Relaxed structures: Ge2Si3

In Ge2Si3, every Ge atom was replaced by C or Sn. Each began in the structure of Ge2Si3, and the atoms and the lattice relaxed within its symmetry.

Ge2Si3 (R-3m), relaxed in PBEsol:
{"group": "R-3m", "cell": {"a": 3.903, "c": 47.814}, "sites": [["Ge", "6c", 0, 0, 0.0759], ["Ge", "6c", 0, 0, 0.3243], ["Si", "6c", 0, 0, 0.1262], ["Si", "6c", 0, 0, 0.2743], ["Si", "6c", 0, 0, 0.4754]]}

C2Si3 (R-3m), unstable to distortion according to a learned potential, relaxed in PBEsol:
{"group": "R-3m", "cell": {"a": 2.874, "c": 48.306}, "sites": [["C", "6c", 0, 0, 0.0585], ["C", "6c", 0, 0, 0.3284], ["Si", "6c", 0, 0, 0.0977], ["Si", "6c", 0, 0, 0.2889], ["Si", "6c", 0, 0, 0.4741]]}

Sn2Si3 (R-3m), relaxed in PBEsol:
{"group": "R-3m", "cell": {"a": 4.13, "c": 51.356}, "sites": [["Si", "6c", 0, 0, 0.1313], ["Si", "6c", 0, 0, 0.2708], ["Si", "6c", 0, 0, 0.4771], ["Sn", "6c", 0, 0, 0.0806], ["Sn", "6c", 0, 0, 0.3207]]}

Sn2Si3 (R-3m), held on the lattice of Ge2Si3, relaxed in PBEsol:
{"group": "R-3m", "cell": {"a": 3.904, "c": 47.801}, "sites": [["Si", "6c", 0, 0, 0.1337], ["Si", "6c", 0, 0, 0.2694], ["Si", "6c", 0, 0, 0.4765], ["Sn", "6c", 0, 0, 0.0824], ["Sn", "6c", 0, 0, 0.3196]]}
